Relaxed structures: TaPd

In TaPd, every Ta atom was replaced by Ti, Zr, Nb or Hf. Each began in the structure of TaPd, and the atoms and the lattice relaxed within its symmetry.

TaPd (P4/nmm), relaxed in PBEsol+SOC (our DFT code):
{"group": "P4/nmm", "origin": 2, "cell": {"a": 3.276, "c": 5.998}, "sites": [["Pd", "2c", 0.25, 0.25, 0.3701], ["Ta", "2c", 0.25, 0.25, 0.8555]]}

TaPd (P4/nmm), relaxed in MS-B86bl (VASP):
{"group": "P4/nmm", "origin": 2, "cell": {"a": 3.285, "c": 6.028}, "sites": [["Pd", "2c", 0.25, 0.25, 0.3692], ["Ta", "2c", 0.25, 0.25, 0.8561]]}

TiPd (P4/nmm), relaxed in PBEsol+SOC (our DFT code):
{"group": "P4/nmm", "origin": 2, "cell": {"a": 3.208, "c": 5.952}, "sites": [["Pd", "2c", 0.25, 0.25, 0.3579], ["Ti", "2c", 0.25, 0.25, 0.854]]}

TiPd (P4/nmm), relaxed in MS-B86bl (VASP):
{"group": "P4/nmm", "origin": 2, "cell": {"a": 3.243, "c": 5.992}, "sites": [["Pd", "2c", 0.25, 0.25, 0.3577], ["Ti", "2c", 0.25, 0.25, 0.8516]]}

TiPd (P4/nmm), relaxed in r2SCAN+SOC (our DFT code):
{"group": "P4/nmm", "origin": 2, "cell": {"a": 3.22, "c": 6.056}, "sites": [["Pd", "2c", 0.25, 0.25, 0.3573], ["Ti", "2c", 0.25, 0.25, 0.8534]]}

TiPd (P4/nmm), relaxed in HSE06 (our DFT code):
{"group": "P4/nmm", "origin": 2, "cell": {"a": 3.187, "c": 6.168}, "sites": [["Pd", "2c", 0.25, 0.25, 0.3558], ["Ti", "2c", 0.25, 0.25, 0.8553]]}

ZrPd (P4/nmm), relaxed in PBEsol+SOC (our DFT code):
{"group": "P4/nmm", "origin": 2, "cell": {"a": 3.412, "c": 6.217}, "sites": [["Pd", "2c", 0.25, 0.25, 0.3716], ["Zr", "2c", 0.25, 0.25, 0.8406]]}

ZrPd (P4/nmm), relaxed in MS-B86bl (VASP):
{"group": "P4/nmm", "origin": 2, "cell": {"a": 3.448, "c": 6.269}, "sites": [["Pd", "2c", 0.25, 0.25, 0.3707], ["Zr", "2c", 0.25, 0.25, 0.8387]]}

ZrPd (P4/nmm), relaxed in r2SCAN+SOC (our DFT code):
{"group": "P4/nmm", "origin": 2, "cell": {"a": 3.444, "c": 6.304}, "sites": [["Pd", "2c", 0.25, 0.25, 0.3712], ["Zr", "2c", 0.25, 0.25, 0.8391]]}

NbPd (P4/nmm), relaxed in PBEsol+SOC (our DFT code):
{"group": "P4/nmm", "origin": 2, "cell": {"a": 3.295, "c": 5.958}, "sites": [["Nb", "2c", 0.25, 0.25, 0.8558], ["Pd", "2c", 0.25, 0.25, 0.3697]]}

NbPd (P4/nmm), relaxed in MS-B86bl (VASP):
{"group": "P4/nmm", "origin": 2, "cell": {"a": 3.307, "c": 6.004}, "sites": [["Nb", "2c", 0.25, 0.25, 0.8551], ["Pd", "2c", 0.25, 0.25, 0.369]]}

NbPd (P4/nmm), relaxed in r2SCAN+SOC (our DFT code):
{"group": "P4/nmm", "origin": 2, "cell": {"a": 3.311, "c": 6.038}, "sites": [["Nb", "2c", 0.25, 0.25, 0.8552], ["Pd", "2c", 0.25, 0.25, 0.369]]}

HfPd (P4/nmm), relaxed in PBEsol+SOC (our DFT code):
{"group": "P4/nmm", "origin": 2, "cell": {"a": 3.38, "c": 6.191}, "sites": [["Hf", "2c", 0.25, 0.25, 0.8422], ["Pd", "2c", 0.25, 0.25, 0.3704]]}

HfPd (P4/nmm), relaxed in MS-B86bl (VASP):
{"group": "P4/nmm", "origin": 2, "cell": {"a": 3.401, "c": 6.211}, "sites": [["Hf", "2c", 0.25, 0.25, 0.8412], ["Pd", "2c", 0.25, 0.25, 0.3685]]}

HfPd (P4/nmm), relaxed in r2SCAN+SOC (our DFT code):
{"group": "P4/nmm", "origin": 2, "cell": {"a": 3.399, "c": 6.276}, "sites": [["Hf", "2c", 0.25, 0.25, 0.8416], ["Pd", "2c", 0.25, 0.25, 0.3702]]}

ZrPd (P4/nmm), held on the lattice of TaPd, relaxed in r2SCAN (our DFT code):
{"group": "P4/nmm", "origin": 2, "cell": {"a": 3.288, "c": 6.065}, "sites": [["Pd", "2c", 0.25, 0.25, 0.3747], ["Zr", "2c", 0.25, 0.25, 0.8457]]}

ZrPd (P4/nmm), held on the lattice of TaPd, relaxed in PBEsol (VASP):
{"group": "P4/nmm", "origin": 2, "cell": {"a": 3.278, "c": 5.996}, "sites": [["Pd", "2c", 0.25, 0.25, 0.3743], ["Zr", "2c", 0.25, 0.25, 0.8466]]}

ZrPd (P4/nmm), held on the lattice of TaPd, relaxed in PBEsol+SOC (our DFT code):
{"group": "P4/nmm", "origin": 2, "cell": {"a": 3.276, "c": 5.998}, "sites": [["Pd", "2c", 0.25, 0.25, 0.3742], ["Zr", "2c", 0.25, 0.25, 0.8467]]}

ZrPd (P4/nmm), held on the lattice of TaPd, relaxed in MS-B86bl (VASP):
{"group": "P4/nmm", "origin": 2, "cell": {"a": 3.285, "c": 6.027}, "sites": [["Pd", "2c", 0.25, 0.25, 0.3743], ["Zr", "2c", 0.25, 0.25, 0.846]]}

ZrPd (P4/nmm), held on the lattice of TaPd, relaxed in r2SCAN+SOC (our DFT code):
{"group": "P4/nmm", "origin": 2, "cell": {"a": 3.286, "c": 6.068}, "sites": [["Pd", "2c", 0.25, 0.25, 0.3748], ["Zr", "2c", 0.25, 0.25, 0.8457]]}

ZrPd (P4/nmm), held on the lattice of TaPd, relaxed in HSE06 (our DFT code):
{"group": "P4/nmm", "origin": 2, "cell": {"a": 3.277, "c": 6.09}, "sites": [["Pd", "2c", 0.25, 0.25, 0.3746], ["Zr", "2c", 0.25, 0.25, 0.8441]]}
